Relaxed structures: HfTi2NbN4

Shear strain was applied to HfTi2NbN4 between [100] and [010]. The strain is the decrease of the right angle between them, in hundredths of a radian. Indices refer to the conventional cell of the ordered crystal (P2/m). On the hexagonal axes of the simpler crystal in which Nb and Hf aren't told apart, [010] is of the type <11-20> and [100] is of the type <10-10>. Only the atoms relaxed in the strained cells.

HfTi2NbN4 (P2/m), +0.75% shear strain between [100] and [010], relaxed in PBE (VASP):
{"group": "P-1", "cell": {"a": 3.087, "b": 5.351, "c": 5.36, "alpha": 70.64, "beta": 89.86, "gamma": 89.57}, "sites": [["Hf", "1e", 0.5, 0.5, 0], ["N", "2i", 0.0006, 0.2479, 0.2611], ["N", "2i", 0.4996, 0.2552, 0.7375], ["Nb", "1a", 0, 0, 0], ["Ti", "1f", 0.5, 0, 0.5], ["Ti", "1g", 0, 0.5, 0.5]]}

HfTi2NbN4 (P2/m), +1.5% shear strain between [100] and [010], relaxed in PBE (VASP):
{"group": "P-1", "cell": {"a": 3.087, "b": 5.351, "c": 5.36, "alpha": 70.64, "beta": 89.71, "gamma": 89.14}, "sites": [["Hf", "1e", 0.5, 0.5, 0], ["N", "2i", 0.0012, 0.2479, 0.2611], ["N", "2i", 0.4992, 0.2551, 0.7375], ["Nb", "1a", 0, 0, 0], ["Ti", "1f", 0.5, 0, 0.5], ["Ti", "1g", 0, 0.5, 0.5]]}

HfTi2NbN4 (P2/m), +2.25% shear strain between [100] and [010], relaxed in PBE (VASP):
{"group": "P-1", "cell": {"a": 3.087, "b": 5.351, "c": 5.36, "alpha": 70.63, "beta": 89.57, "gamma": 88.71}, "sites": [["Hf", "1e", 0.5, 0.5, 0], ["N", "2i", 0.0018, 0.248, 0.2611], ["N", "2i", 0.4988, 0.2551, 0.7375], ["Nb", "1a", 0, 0, 0], ["Ti", "1f", 0.5, 0, 0.5], ["Ti", "1g", 0, 0.5, 0.5]]}
